Crystal record: Ba2Au6ZnGa (R-3m)

The starting structure is a calculated one from the Alexandria database (agm004931469).

How was it computed?
The geometry is from r2SCAN (our DFT code, 500 eV cutoff) under symmetry constraints. Values from PBEsol (our DFT code) and the machine-learned potential PET-MAD-S 1.6 follow a separate relaxation.

Computing times, on virtual CPUs of a shared AMD EPYC server
Method | k-points | One run
r2SCAN (our DFT code) | 5×5×5 | 65 s on 1 CPU
r2SCAN (GPAW) | 5×5×5 | not given
PBEsol (our DFT code) | 5×5×5 | 35 s on 1 CPU
HSE06 (our DFT code) | 5×5×5 | 47 s on 6 CPUs
PET-MAD-S 1.6 | n/a | under 1 s on 1 CPU
One run is the wall time to compute the 10-atom cell from scratch, at fixed geometry with those k-points, plus any analysis of its bands, orbitals and charges, which differs between methods.

The density of states is a broadened average over interpolated bands, and can be 20% or more from the value at the Fermi level itself.

Where are the atoms?
The crystal is trigonal (R-3m). Its primitive cell in POSCAR format:
Ba2Au6ZnGa
1.0
3.4374 1.9846 5.9495
-3.4374 1.9846 5.9495
0 -3.9691 5.9495
Zn Ga Ba Au
1 1 2 6
Direct
0 0 0
0.5 0.5 0.5
0.2832 0.2832 0.2832
0.7168 0.7168 0.7168
0.2494 0.8319 0.2494
0.7506 0.1681 0.7506
0.2494 0.2494 0.8319
0.7506 0.7506 0.1681
0.8319 0.2494 0.2494
0.1681 0.7506 0.7506

What does the calculation predict?
Property | r2SCAN | PBEsol | PET-MAD-S 1.6
Formation energy (eV/atom) | −0.570 | −0.481 | −0.582
Volume per atom (Å³) | 24.35 | 23.63 | 24.22
Bulk modulus (GPa) | n/a | 74 | 72
Density of states at E_F (states/eV per atom) | 0.42 | 0.42 | n/a
Shear modulus (GPa) | n/a | 20 | 19
Debye temperature from elasticity (K) | n/a | 155 | 154
Highest phonon at Γ (cm⁻¹) | n/a | 257 | 258

It has no band gap in r2SCAN. It has none in HSE06 either.

What is known of its stability?
At 0 K, PBEsol finds no imaginary vibration at the zone centre.